Relaxed structures: C8H10

Biaxial strain was applied to C8H10 in the (100) plane. Positive strain is tensile. The atoms and the rest of the lattice relaxed, so that the only stress is the imposed one.

C8H10 (Pbca), relaxed in HSE06+D3 (VASP) (doubtful: two programs disagree under rVV10):
{"group": "Pbca", "cell": {"a": 5.859, "b": 16.573, "c": 6.946}, "sites": [["C", "8c", 0.005, 0.68, 0.4216], ["C", "8c", 0.1055, 0.5212, 0.0381], ["C", "8c", 0.1354, 0.6049, 0.9493], ["C", "8c", 0.162, 0.1462, 0.018], ["H", "8c", 0.0139, 0.1421, 0.5177], ["H", "8c", 0.0937, 0.5276, 0.1944], ["H", "8c", 0.1421, 0.6007, 0.7922], ["H", "8c", 0.1528, 0.7093, 0.366], ["H", "8c", 0.2431, 0.5154, 0.5084]]}

C8H10 (Pbca), relaxed in rVV10 (our DFT code) (doubtful: two programs disagree under rVV10):
{"group": "Pbca", "cell": {"a": 5.825, "b": 16.376, "c": 6.808}, "sites": [["C", "8c", 0.0164, 0.682, 0.42], ["C", "8c", 0.1073, 0.5213, 0.0397], ["C", "8c", 0.1398, 0.6067, 0.9481], ["C", "8c", 0.1544, 0.1482, 0.0182], ["H", "8c", 0.0111, 0.1449, 0.5181], ["H", "8c", 0.0946, 0.5279, 0.2003], ["H", "8c", 0.1458, 0.6021, 0.7866], ["H", "8c", 0.1675, 0.711, 0.3636], ["H", "8c", 0.2401, 0.5164, 0.5096]]}

C8H10 (Pbca), relaxed in r2SCAN+D3(BJ) (our DFT code) (doubtful: two programs disagree under rVV10):
{"group": "Pbca", "cell": {"a": 5.823, "b": 16.338, "c": 6.851}, "sites": [["C", "8c", 0.0103, 0.6816, 0.4178], ["C", "8c", 0.1062, 0.5213, 0.0398], ["C", "8c", 0.1385, 0.6061, 0.9486], ["C", "8c", 0.1581, 0.1478, 0.0195], ["H", "8c", 0.0123, 0.144, 0.5199], ["H", "8c", 0.0919, 0.5281, 0.1981], ["H", "8c", 0.1469, 0.6011, 0.7894], ["H", "8c", 0.1594, 0.7107, 0.3603], ["H", "8c", 0.2418, 0.5162, 0.5114]]}

C8H10 (Pbca), relaxed in LDA (CP2K):
{"group": "Pbca", "cell": {"a": 5.669, "b": 15.607, "c": 6.609}, "sites": [["C", "8c", 0.0398, 0.6819, 0.4122], ["C", "8c", 0.111, 0.5207, 0.0399], ["C", "8c", 0.1367, 0.1492, 0.0198], ["C", "8c", 0.1525, 0.6086, 0.9467], ["H", "8c", 0.0005, 0.651, 0.9793], ["H", "8c", 0.1002, 0.5278, 0.2057], ["H", "8c", 0.1586, 0.6042, 0.7795], ["H", "8c", 0.1975, 0.7085, 0.3468], ["H", "8c", 0.236, 0.5212, 0.5098]]}

C8H10 (Pbca), -1.5% biaxial strain in the (100) plane, relaxed in HSE06+D3 (VASP) (doubtful: two programs disagree under rVV10):
{"group": "Pbca", "cell": {"a": 5.962, "b": 16.312, "c": 6.861}, "sites": [["C", "8c", 0.0061, 0.6792, 0.4224], ["C", "8c", 0.1046, 0.5209, 0.0387], ["C", "8c", 0.1373, 0.6059, 0.9495], ["C", "8c", 0.1609, 0.1464, 0.0179], ["H", "8c", 0.0073, 0.1446, 0.5158], ["H", "8c", 0.0932, 0.5272, 0.197], ["H", "8c", 0.1422, 0.6018, 0.7903], ["H", "8c", 0.1541, 0.7076, 0.3673], ["H", "8c", 0.2481, 0.517, 0.5083]]}

C8H10 (Pbca), -1.5% biaxial strain in the (100) plane, relaxed in rVV10 (our DFT code) (doubtful: two programs disagree under rVV10):
{"group": "Pbca", "cell": {"a": 5.948, "b": 16.14, "c": 6.706}, "sites": [["C", "8c", 0.0137, 0.6815, 0.4194], ["C", "8c", 0.106, 0.5209, 0.0403], ["C", "8c", 0.1405, 0.6076, 0.9485], ["C", "8c", 0.1557, 0.1485, 0.0188], ["H", "8c", 0.0055, 0.1471, 0.5156], ["H", "8c", 0.0944, 0.5273, 0.2034], ["H", "8c", 0.1446, 0.6034, 0.7845], ["H", "8c", 0.1641, 0.7097, 0.363], ["H", "8c", 0.246, 0.518, 0.5087]]}

C8H10 (Pbca), -1.5% biaxial strain in the (100) plane, relaxed in r2SCAN+D3(BJ) (our DFT code) (doubtful: two programs disagree under rVV10):
{"group": "Pbca", "cell": {"a": 5.941, "b": 16.1, "c": 6.748}, "sites": [["C", "8c", 0.0092, 0.681, 0.4177], ["C", "8c", 0.1052, 0.5208, 0.0403], ["C", "8c", 0.1394, 0.6071, 0.9495], ["C", "8c", 0.1585, 0.148, 0.0201], ["H", "8c", 0.0063, 0.1462, 0.5162], ["H", "8c", 0.0926, 0.5272, 0.2012], ["H", "8c", 0.1452, 0.6026, 0.7877], ["H", "8c", 0.158, 0.7092, 0.361], ["H", "8c", 0.2475, 0.5179, 0.5098]]}

C8H10 (Pbca), -3% biaxial strain in the (100) plane, relaxed in HSE06+D3 (VASP) (doubtful: two programs disagree under rVV10):
{"group": "Pbca", "cell": {"a": 6.093, "b": 16.064, "c": 6.757}, "sites": [["C", "8c", 0.0031, 0.6788, 0.4216], ["C", "8c", 0.1035, 0.5204, 0.039], ["C", "8c", 0.1385, 0.6067, 0.9494], ["C", "8c", 0.1622, 0.1466, 0.0185], ["H", "8c", 0.0014, 0.1466, 0.5143], ["H", "8c", 0.0939, 0.5264, 0.1999], ["H", "8c", 0.1422, 0.6029, 0.7878], ["H", "8c", 0.1499, 0.7064, 0.3667], ["H", "8c", 0.2458, 0.0189, 0.5066]]}

C8H10 (Pbca), -3% biaxial strain in the (100) plane, relaxed in rVV10 (our DFT code) (doubtful: two programs disagree under rVV10):
{"group": "Pbca", "cell": {"a": 6.087, "b": 15.895, "c": 6.603}, "sites": [["C", "8c", 0.0113, 0.6806, 0.4193], ["C", "8c", 0.1048, 0.5204, 0.0408], ["C", "8c", 0.1419, 0.6084, 0.9488], ["C", "8c", 0.1566, 0.1484, 0.0193], ["H", "8c", 0.0014, 0.6492, 0.9866], ["H", "8c", 0.0943, 0.5264, 0.2065], ["H", "8c", 0.1446, 0.6044, 0.7822], ["H", "8c", 0.1608, 0.7079, 0.3639], ["H", "8c", 0.2473, 0.02, 0.5075]]}

C8H10 (Pbca), -3% biaxial strain in the (100) plane, relaxed in r2SCAN+D3(BJ) (our DFT code) (doubtful: two programs disagree under rVV10):
{"group": "Pbca", "cell": {"a": 6.075, "b": 15.855, "c": 6.645}, "sites": [["C", "8c", 0.0066, 0.6802, 0.4172], ["C", "8c", 0.1041, 0.5203, 0.0407], ["C", "8c", 0.1405, 0.6079, 0.9496], ["C", "8c", 0.1597, 0.148, 0.0205], ["H", "8c", 0, 0.1484, 0.5141], ["H", "8c", 0.093, 0.5263, 0.2041], ["H", "8c", 0.1447, 0.6038, 0.7852], ["H", "8c", 0.1543, 0.7076, 0.3607], ["H", "8c", 0.2462, 0.0198, 0.5081]]}

C8H10 (Pbca), -4.5% biaxial strain in the (100) plane, relaxed in HSE06+D3 (VASP) (doubtful: two programs disagree under rVV10):
{"group": "Pbca", "cell": {"a": 6.238, "b": 15.815, "c": 6.652}, "sites": [["C", "8c", 0, 0.678, 0.4217], ["C", "8c", 0.1024, 0.5198, 0.0392], ["C", "8c", 0.1394, 0.6075, 0.9497], ["C", "8c", 0.1636, 0.1466, 0.0189], ["H", "8c", 0.0047, 0.6487, 0.9884], ["H", "8c", 0.0946, 0.5253, 0.2028], ["H", "8c", 0.1414, 0.6041, 0.7855], ["H", "8c", 0.1458, 0.7048, 0.3677], ["H", "8c", 0.2392, 0.0209, 0.5045]]}

C8H10 (Pbca), -4.5% biaxial strain in the (100) plane, relaxed in rVV10 (our DFT code) (doubtful: two programs disagree under rVV10):
{"group": "Pbca", "cell": {"a": 6.249, "b": 15.649, "c": 6.501}, "sites": [["C", "8c", 0.0066, 0.6797, 0.4188], ["C", "8c", 0.1033, 0.5197, 0.0411], ["C", "8c", 0.1429, 0.609, 0.9488], ["C", "8c", 0.1589, 0.1483, 0.0198], ["H", "8c", 0.0078, 0.6513, 0.9884], ["H", "8c", 0.0947, 0.5254, 0.2095], ["H", "8c", 0.1443, 0.6054, 0.7796], ["H", "8c", 0.1543, 0.7062, 0.364], ["H", "8c", 0.2399, 0.0223, 0.5055]]}

C8H10 (Pbca), -4.5% biaxial strain in the (100) plane, relaxed in r2SCAN+D3(BJ) (our DFT code) (doubtful: two programs disagree under rVV10):
{"group": "Pbca", "cell": {"a": 6.233, "b": 15.61, "c": 6.542}, "sites": [["C", "8c", 0.003, 0.6791, 0.4174], ["C", "8c", 0.1029, 0.5196, 0.0407], ["C", "8c", 0.1416, 0.6086, 0.9497], ["C", "8c", 0.1613, 0.1478, 0.0208], ["H", "8c", 0.0066, 0.6504, 0.9885], ["H", "8c", 0.0941, 0.525, 0.207], ["H", "8c", 0.144, 0.6049, 0.7828], ["H", "8c", 0.1494, 0.7056, 0.3618], ["H", "8c", 0.2389, 0.0222, 0.5053]]}

C8H10 (Pbca), -4.5% biaxial strain in the (100) plane, relaxed in LDA (CP2K):
{"group": "Pbca", "cell": {"a": 6.105, "b": 14.934, "c": 6.315}, "sites": [["C", "8c", 0.0277, 0.6787, 0.4136], ["C", "8c", 0.1067, 0.5187, 0.0408], ["C", "8c", 0.1435, 0.1485, 0.0213], ["C", "8c", 0.1534, 0.6108, 0.9494], ["H", "8c", 0.0192, 0.6573, 0.9922], ["H", "8c", 0.1015, 0.5235, 0.2149], ["H", "8c", 0.1515, 0.6087, 0.7742], ["H", "8c", 0.1816, 0.703, 0.3534], ["H", "8c", 0.2422, 0.0275, 0.5023]]}

C8H10 (Pbca), -4.5% biaxial strain in the (100) plane, other dimensions held, relaxed in HSE06+D3 (VASP) (doubtful: two programs disagree under rVV10):
{"group": "Pbca", "cell": {"a": 5.849, "b": 15.815, "c": 6.652}, "sites": [["C", "8c", 0.0213, 0.6812, 0.4178], ["C", "8c", 0.107, 0.5211, 0.0401], ["C", "8c", 0.1442, 0.608, 0.9465], ["C", "8c", 0.1496, 0.1487, 0.0184], ["H", "8c", 0.002, 0.1488, 0.52], ["H", "8c", 0.0943, 0.5283, 0.2029], ["H", "8c", 0.1509, 0.6034, 0.7826], ["H", "8c", 0.173, 0.7088, 0.3584], ["H", "8c", 0.2443, 0.519, 0.5104]]}

C8H10 (Pbca), -4.5% biaxial strain in the (100) plane, other dimensions held, relaxed in rVV10 (our DFT code) (doubtful: two programs disagree under rVV10):
{"group": "Pbca", "cell": {"a": 5.821, "b": 15.649, "c": 6.501}, "sites": [["C", "8c", 0.0339, 0.6828, 0.417], ["C", "8c", 0.1089, 0.5208, 0.0422], ["C", "8c", 0.1405, 0.1499, 0.0188], ["C", "8c", 0.1497, 0.6093, 0.9463], ["H", "8c", 0.0029, 0.6513, 0.9816], ["H", "8c", 0.0953, 0.5279, 0.2099], ["H", "8c", 0.1546, 0.6045, 0.7774], ["H", "8c", 0.1891, 0.7102, 0.3577], ["H", "8c", 0.2422, 0.5207, 0.5114]]}

C8H10 (Pbca), -4.5% biaxial strain in the (100) plane, other dimensions held, relaxed in r2SCAN+D3(BJ) (our DFT code) (doubtful: two programs disagree under rVV10):
{"group": "Pbca", "cell": {"a": 5.82, "b": 15.61, "c": 6.542}, "sites": [["C", "8c", 0.0277, 0.6825, 0.4149], ["C", "8c", 0.1082, 0.5207, 0.0417], ["C", "8c", 0.1446, 0.1497, 0.0198], ["C", "8c", 0.1478, 0.6089, 0.9468], ["H", "8c", 0.0011, 0.6504, 0.9809], ["H", "8c", 0.0948, 0.5277, 0.2072], ["H", "8c", 0.1541, 0.604, 0.7802], ["H", "8c", 0.1806, 0.7101, 0.3544], ["H", "8c", 0.2437, 0.5205, 0.5112]]}
